Relaxed structures: Ag14InSn

One point defect at a time was put into Ag14InSn: Ag vacancy (site 5 of 5); O interstitial; Ar interstitial. The perfect cell has 32 atoms. Its lattice was held, and the atoms relaxed.

Ag14InSn (P4/mmm), relaxed in r2SCAN+rVV10:
{"group": "P4/mmm", "cell": {"a": 5.946, "c": 7.955}, "sites": [["Ag", "1a", 0, 0, 0], ["Ag", "1c", 0.5, 0.5, 0], ["Ag", "2e", 0, 0.5, 0.5], ["Ag", "2f", 0, 0.5, 0], ["Ag", "8r", 0.2492, 0.2492, 0.244], ["In", "1b", 0, 0, 0.5], ["Sn", "1d", 0.5, 0.5, 0.5]]}

A neutral Ag vacancy (site 5 of 5) in Ag14InSn (P4/mmm), 32-atom cell, relaxed in r2SCAN:
31
Lattice="-5.9856 5.9856 0 -5.9856 -5.9856 0 5.9856 0 8.0118" pbc="T T T"
Ag -5.946 -5.946 0.044
Ag -5.966 -3.01 0.026
Ag -3.026 -3.026 0.04
Ag -8.996 0.019 0.026
Ag -2.998 0.003 0.009
Ag -5.983 2.988 0.009
Ag -7.477 -1.491 1.949
Ag -1.486 -1.486 1.944
Ag -4.5 -1.495 1.955
Ag -7.481 1.486 1.955
Ag -4.498 1.488 1.965
Ag -1.49 1.5 1.954
Ag -4.485 4.496 1.954
Sn -3.042 -3.042 3.932
In 0.053 0.053 3.924
Ag -2.999 -5.977 3.992
Ag -5.977 -2.999 3.992
Ag -0.011 -2.982 4.005
In -5.994 -0.008 4.012
Ag -2.982 -0.011 4.005
Sn -2.981 3.005 4.008
Ag -1.504 -1.504 6.014
Ag 1.489 1.489 6.046
Ag -1.487 -4.492 6.073
Ag -4.492 -1.487 6.073
Ag 1.484 -1.491 6.069
Ag -4.491 1.495 6.057
Ag -1.491 1.484 6.069
Ag -1.49 4.496 6.092
Ag -2.99 -2.99 8.01
Ag -0.011 -0.011 8.008

A neutral Ag vacancy (site 5 of 5) in Ag14InSn (P4/mmm), 32-atom cell, relaxed in PBEsol:
31
Lattice="-5.9116 5.9116 0 -5.9116 -5.9116 0 5.9116 0 7.9213" pbc="T T T"
Ag -5.873 -5.873 0.044
Ag -5.893 -2.973 0.026
Ag -2.989 -2.989 0.04
Ag -8.884 0.019 0.026
Ag -2.96 0.004 0.01
Ag -5.908 2.952 0.01
Ag -7.385 -1.474 1.931
Ag -4.445 -1.475 1.936
Ag -1.47 -1.47 1.923
Ag -7.387 1.467 1.936
Ag -4.44 1.472 1.945
Ag -1.473 1.484 1.935
Ag -4.428 4.438 1.935
Ag -2.959 -5.907 3.95
Ag -5.907 -2.959 3.95
Sn -3.008 -3.008 3.882
In 0.052 0.052 3.881
Ag -0.013 -2.943 3.957
In -5.918 -0.007 3.968
Ag -2.943 -0.013 3.957
Sn -2.946 2.965 3.965
Ag -1.485 -1.485 5.948
Ag -1.47 -4.434 5.999
Ag -4.434 -1.47 5.999
Ag 1.467 -1.474 5.996
Ag -4.435 1.477 5.982
Ag -1.474 1.467 5.996
Ag 1.472 1.472 5.977
Ag -1.472 4.439 6.024
Ag -2.953 -2.953 7.919
Ag -0.009 -0.009 7.917

A neutral Ag vacancy (site 5 of 5) in Ag14InSn (P4/mmm), 32-atom cell, relaxed in r2SCAN+rVV10:
31
Lattice="-5.9455 5.9455 0 -5.9455 -5.9455 0 5.9455 0 7.9549" pbc="T T T"
Ag -5.904 -5.904 0.046
Ag -5.923 -2.993 0.028
Ag -3.008 -3.008 0.042
Ag -8.938 0.022 0.028
Ag -2.977 0.003 0.01
Ag -5.943 2.969 0.01
Ag -7.427 -1.481 1.936
Ag -4.47 -1.486 1.943
Ag -1.477 -1.477 1.931
Ag -7.432 1.475 1.943
Ag -1.478 1.491 1.942
Ag -4.455 4.468 1.942
Ag -4.467 1.479 1.952
Sn -3.025 -3.025 3.9
In 0.053 0.053 3.897
Ag -2.979 -5.937 3.962
Ag -5.937 -2.979 3.962
Ag -0.012 -2.961 3.975
In -5.954 -0.008 3.983
Ag -2.961 -0.012 3.975
Sn -2.961 2.984 3.98
Ag -1.478 -4.461 6.027
Ag -4.461 -1.478 6.027
Ag -1.493 -1.493 5.974
Ag 1.474 -1.481 6.023
Ag -4.461 1.485 6.008
Ag -1.481 1.474 6.023
Ag 1.479 1.479 6.005
Ag -1.48 4.465 6.049
Ag -2.97 -2.97 7.953
Ag -0.01 -0.01 7.951

A neutral O interstitial in Ag14InSn (P4/mmm), 32-atom cell, relaxed in r2SCAN:
{"group": "Imm2", "cell": {"a": 8.465, "b": 16.024, "c": 8.465}, "sites": [["Ag", "4c", 0.2267, 0.5, 0.7451], ["Ag", "4c", 0.2412, 0.5, 0.2497], ["Ag", "4d", 0, 0.1302, 0.7532], ["Ag", "4d", 0, 0.1431, 0.2425], ["Ag", "4d", 0, 0.251, 0.5012], ["Ag", "4d", 0, 0.2536, 0.9951], ["Ag", "4d", 0, 0.3697, 0.7487], ["Ag", "4d", 0, 0.3704, 0.2485], ["Ag", "8e", 0.2465, 0.2489, 0.7491], ["Ag", "8e", 0.247, 0.1283, 0.9985], ["Ag", "8e", 0.2479, 0.1272, 0.4993], ["In", "2a", 0, 0, 0.9951], ["In", "2b", 0, 0.5, 0.9984], ["O", "2a", 0, 0, 0.2781], ["Sn", "2a", 0, 0, 0.5261], ["Sn", "2b", 0, 0.5, 0.4966]]}

A neutral O interstitial in Ag14InSn (P4/mmm), 32-atom cell, relaxed in PBEsol:
{"group": "Imm2", "cell": {"a": 8.36, "b": 15.843, "c": 8.36}, "sites": [["Ag", "4c", 0.2272, 0.5, 0.7453], ["Ag", "4c", 0.2411, 0.5, 0.2501], ["Ag", "4d", 0, 0.1299, 0.7534], ["Ag", "4d", 0, 0.1428, 0.2428], ["Ag", "4d", 0, 0.2513, 0.5012], ["Ag", "4d", 0, 0.2539, 0.9953], ["Ag", "4d", 0, 0.3699, 0.7484], ["Ag", "4d", 0, 0.3709, 0.2487], ["Ag", "8e", 0.2467, 0.2485, 0.749], ["Ag", "8e", 0.2468, 0.1282, 0.999], ["Ag", "8e", 0.2471, 0.1271, 0.4986], ["In", "2a", 0, 0, 0.9935], ["In", "2b", 0, 0.5, 0.9986], ["O", "2a", 0, 0, 0.2765], ["Sn", "2a", 0, 0, 0.5283], ["Sn", "2b", 0, 0.5, 0.497]]}

A neutral O interstitial in Ag14InSn (P4/mmm), 32-atom cell, relaxed in r2SCAN+rVV10:
{"group": "Imm2", "cell": {"a": 8.408, "b": 15.91, "c": 8.408}, "sites": [["Ag", "4c", 0.2269, 0.5, 0.7452], ["Ag", "4c", 0.2414, 0.5, 0.2499], ["Ag", "4d", 0, 0.13, 0.7533], ["Ag", "4d", 0, 0.1431, 0.2426], ["Ag", "4d", 0, 0.2511, 0.5013], ["Ag", "4d", 0, 0.2538, 0.9951], ["Ag", "4d", 0, 0.3697, 0.7486], ["Ag", "4d", 0, 0.3706, 0.2485], ["Ag", "8e", 0.2465, 0.2487, 0.7491], ["Ag", "8e", 0.247, 0.1282, 0.9989], ["Ag", "8e", 0.2476, 0.127, 0.4988], ["In", "2a", 0, 0, 0.9947], ["In", "2b", 0, 0.5, 0.9987], ["O", "2a", 0, 0, 0.2774], ["Sn", "2a", 0, 0, 0.5267], ["Sn", "2b", 0, 0.5, 0.4965]]}

A neutral Ar interstitial in Ag14InSn (P4/mmm), 32-atom cell, relaxed in r2SCAN:
33
Lattice="-5.9856 5.9856 0 -5.9856 -5.9856 0 5.9856 0 8.0118" pbc="T T T"
Ag -6.368 -2.737 0.027
Ag -2.448 -2.428 0.027
Ag -8.638 -0.419 0.027
Ag -0.272 -0.203 0.027
Ag -5.929 0.038 0.027
Ag -3.101 0.138 0.027
Ar -10.155 1.71 0.027
Ag -5.855 2.922 0.027
Ag -3.102 2.896 0.027
Ag -4.495 -1.545 1.906
Ag -7.504 1.51 1.901
Ag -1.573 1.49 2.007
Ag -4.513 4.497 1.966
Ag -4.495 1.505 2.054
Ag -7.6 -1.64 2.175
Ag -1.437 -1.364 2.216
Ag -4.824 -4.694 2.433
In -6.073 -0.079 3.761
Sn -3.063 -3.042 3.902
Ag -0.052 -2.98 3.951
Ag -3.032 -0.022 4.044
Ag 2.953 -0.022 4.021
Ag -0.052 3.006 4.114
Sn -3.063 2.944 4.163
In -0.087 -0.079 4.304
Ag -4.824 1.291 5.632
Ag -1.437 4.621 5.849
Ag -1.614 -1.64 5.89
Ag 1.491 1.505 6.011
Ag -1.573 -4.496 6.058
Ag -4.513 -1.489 6.099
Ag 1.491 -1.545 6.159
Ag -1.518 1.51 6.164

A neutral Ar interstitial in Ag14InSn (P4/mmm), 32-atom cell, relaxed in PBEsol:
33
Lattice="-5.9116 5.9116 0 -5.9116 -5.9116 0 5.9116 0 7.9213" pbc="T T T"
Ag -6.273 -2.707 0.026
Ag -2.473 -2.451 0.026
Ag -8.529 -0.406 0.026
Ag -0.266 -0.199 0.026
Ag -5.851 0.043 0.026
Ag -3.051 0.121 0.026
Ar -10.065 1.638 0.026
Ag -5.804 2.897 0.026
Ag -3.063 2.859 0.026
Ag -4.446 -1.538 1.897
Ag -7.433 1.482 1.889
Ag -4.458 4.457 1.943
Ag -4.444 1.481 2.023
Ag -1.535 1.47 1.982
Ag -7.485 -1.605 2.145
Ag -1.437 -1.366 2.165
Ag -4.72 -4.59 2.414
In -5.996 -0.071 3.753
Sn -3.015 -2.991 3.896
Ag -0.058 -2.941 3.889
Ag -2.994 -0.025 3.981
Ag 2.918 -0.025 3.993
Sn -3.015 2.921 4.078
Ag -0.058 2.97 4.085
In -0.084 -0.071 4.221
Ag -4.72 1.321 5.56
Ag -1.573 -1.605 5.828
Ag -1.437 4.546 5.809
Ag -1.535 -4.442 5.992
Ag -4.458 -1.455 6.031
Ag 1.467 1.481 5.951
Ag 1.466 -1.538 6.077
Ag -1.522 1.482 6.085

A neutral Ar interstitial in Ag14InSn (P4/mmm), 32-atom cell, relaxed in r2SCAN+rVV10:
33
Lattice="-5.9455 5.9455 0 -5.9455 -5.9455 0 5.9455 0 7.9549" pbc="T T T"
Ag -6.317 -2.722 0.026
Ag -2.457 -2.432 0.026
Ag -8.591 -0.408 0.026
Ag -0.263 -0.203 0.026
Ag -5.891 0.04 0.026
Ag -3.073 0.129 0.026
Ar -10.104 1.686 0.026
Ag -5.822 2.907 0.026
Ag -3.08 2.876 0.026
Ag -4.467 -1.541 1.898
Ag -7.47 1.497 1.89
Ag -4.467 1.491 2.036
Ag -1.551 1.478 1.992
Ag -4.484 4.471 1.955
Ag -7.541 -1.62 2.154
Ag -1.434 -1.364 2.188
Ag -4.767 -4.645 2.419
In -6.032 -0.075 3.749
Sn -3.037 -3.015 3.891
Ag -0.055 -2.961 3.918
Ag -3.01 -0.023 4.006
Ag 2.935 -0.023 4.002
Sn -3.037 2.931 4.116
Ag -0.055 2.985 4.09
In -0.086 -0.075 4.259
Ag -4.767 1.301 5.588
Ag -1.434 4.582 5.82
Ag -1.595 -1.62 5.854
Ag -1.551 -4.468 6.016
Ag 1.478 1.491 5.972
Ag -4.484 -1.474 6.053
Ag 1.478 -1.541 6.109
Ag -1.525 1.497 6.117
